Relaxed structures: CoPtNi3

One point defect at a time was put into CoPtNi3: Co-on-Ni antisite (next to 4 Co and 8 Ni); Ni-on-Pt antisite. The perfect cell has 25 atoms. Its lattice was held, and the atoms relaxed.

CoPtNi3 (I4mm), spin-polarized, relaxed in r2SCAN:
{"group": "I4mm", "cell": {"a": 2.601, "c": 17.296}, "sites": [["Co", "2a", 0, 0, 0.2027], ["Ni", "2a", 0, 0, 0.3921], ["Ni", "2a", 0, 0, 0.6095], ["Ni", "2a", 0, 0, 0.7962], ["Pt", "2a", 0, 0, 0.9996]]}

A neutral Co-on-Ni antisite (next to 4 Co and 8 Ni) in CoPtNi3 (I4mm), 25-atom cell, spin-polarized, relaxed in PBEsol:
{"group": "I4", "cell": {"a": 5.762, "c": 17.297}, "sites": [["Co", "2a", 0, 0, 0.3966], ["Co", "2a", 0, 0, 0.8043], ["Co", "8c", 0.0999, 0.2979, 0.8968], ["Ni", "2a", 0, 0, 0.2082], ["Ni", "2a", 0, 0, 0.9913], ["Ni", "8c", 0.0995, 0.3007, 0.3038], ["Ni", "8c", 0.0997, 0.3001, 0.4907], ["Ni", "8c", 0.0998, 0.2989, 0.7084], ["Pt", "2a", 0, 0, 0.5999], ["Pt", "8c", 0.1002, 0.3001, 0.1003]]}

A neutral Co-on-Ni antisite (next to 4 Co and 8 Ni) in CoPtNi3 (I4mm), 25-atom cell, spin-polarized, relaxed in r2SCAN:
{"group": "I4", "cell": {"a": 5.816, "c": 17.296}, "sites": [["Co", "2a", 0, 0, 0.3968], ["Co", "2a", 0, 0, 0.8045], ["Co", "8c", 0.0999, 0.2965, 0.8968], ["Ni", "2a", 0, 0, 0.208], ["Ni", "2a", 0, 0, 0.9913], ["Ni", "8c", 0.0933, 0.3012, 0.3036], ["Ni", "8c", 0.0987, 0.2997, 0.4903], ["Ni", "8c", 0.1003, 0.2976, 0.7085], ["Pt", "2a", 0, 0, 0.6011], ["Pt", "8c", 0.1005, 0.3, 0.1004]]}

A neutral Ni-on-Pt antisite in CoPtNi3 (I4mm), 25-atom cell, spin-polarized, relaxed in PBEsol:
{"group": "I4", "cell": {"a": 5.762, "c": 17.297}, "sites": [["Co", "2a", 0, 0, 0.7974], ["Co", "8c", 0.0998, 0.3001, 0.2975], ["Ni", "2a", 0, 0, 0.0004], ["Ni", "2a", 0, 0, 0.2037], ["Ni", "2a", 0, 0, 0.3921], ["Ni", "2a", 0, 0, 0.6066], ["Ni", "8c", 0.0984, 0.297, 0.1068], ["Ni", "8c", 0.0987, 0.2975, 0.892], ["Ni", "8c", 0.1002, 0.2998, 0.7033], ["Pt", "8c", 0.1111, 0.3034, 0.5003]]}

A neutral Ni-on-Pt antisite in CoPtNi3 (I4mm), 25-atom cell, spin-polarized, relaxed in r2SCAN:
{"group": "I4", "cell": {"a": 5.816, "c": 17.296}, "sites": [["Co", "2a", 0, 0, 0.7977], ["Co", "8c", 0.0998, 0.3001, 0.2977], ["Ni", "2a", 0, 0, 0.0009], ["Ni", "2a", 0, 0, 0.2037], ["Ni", "2a", 0, 0, 0.3917], ["Ni", "2a", 0, 0, 0.6064], ["Ni", "8c", 0.0979, 0.2971, 0.1066], ["Ni", "8c", 0.0984, 0.2969, 0.8918], ["Ni", "8c", 0.1002, 0.2993, 0.7034], ["Pt", "8c", 0.111, 0.3035, 0.5005]]}
